InCuFe2Te4 (I-42m)

InCuFe2Te4 was built from InCuFe2Se4 (I-42m) by replacing Se by Te.

PBEsol: plane-wave DFT (GPAW), gave the structure
MACE-MPA-0: machine-learned potential, relaxed for itself
r2SCAN: meta-GGA DFT (VASP), at the PBEsol geometry

Computing times, on virtual CPUs of a shared Intel Xeon server
Method | k-points | One run
PBEsol (GPAW) | 10×10×10 | 11 min on 8 CPUs
r2SCAN (VASP) | 10×10×10 | not given
HSE06 (VASP) | 5×5×5 | not given
MACE-MPA-0 | n/a | under 1 s on 1 CPU
PBEsol+DMFT (w2dynamics) | 6×6×6 | not given
One run is the wall time to compute the 8-atom cell from scratch, at fixed geometry with those k-points, plus any analysis of its bands, orbitals and charges, which differs between methods. DMFT's k-points and times are for primitive cells, which can have fewer atoms, and one run covers its bands and all the iterations of its loop.

The density of states is a broadened average over interpolated bands, and can be 20% or more from the value at the Fermi level itself. Bulk InCuFe2Te4 was computed with one antiparallel order, which can lower its symmetry. At its relaxed geometry under PBEsol, the parallel order ends about 235 meV per magnetic atom higher, and no other order was tried.

The crystal is tetragonal (I-42m). Its primitive cell in extended XYZ format, in Å:
8
Lattice="-3.0222 3.0222 5.9534 3.0222 -3.0222 5.9534 3.0222 3.0222 -5.9534" pbc="T T T"
Fe 3.022 0 2.977
Fe 0 3.022 2.977
Cu 0 0 0
Te 1.386 4.658 1.618
Te 1.636 1.636 4.335
Te 1.636 -1.636 7.572
Te 1.386 1.386 -1.618
In 0 0 5.953

Method | Formation energy (eV/atom) | Volume per atom (Å³) | Bulk modulus (GPa) | Density of states at E_F (states/eV per atom)
PBEsol | 0.035 | 27.19 | n/a | 0.90
MACE-MPA-0 | −0.025 | 29.73 | 46 | n/a
r2SCAN | n/a | n/a | n/a | 0.20

It has no band gap in PBEsol, and the states at the Fermi level are mainly Fe d. Local-orbital PBEsol in the program SIESTA disagrees on the formation energy, giving 0.186 eV/atom. OFR2 in the program VASP has no result, as it failed a test of convergence. Dynamical mean-field theory (PBEsol+DMFT in w2dynamics; U = 6.6 eV and J = 0.82 eV on Fe d; a static U of 2 eV on Te p) describes the paramagnet at 600 K. Such results depend on U and J, and some true Mott insulators stay metals. The paramagnet is a bad metal, in which d electrons of Fe scatter too strongly to form quasiparticles, so it has no mass enhancement. It has unscreened d moments of up to 2.7 μB.

At 0 K, MACE-MPA-0 finds no imaginary vibration in a supercell of 64 atoms. In PBEsol it is unstable against its elements.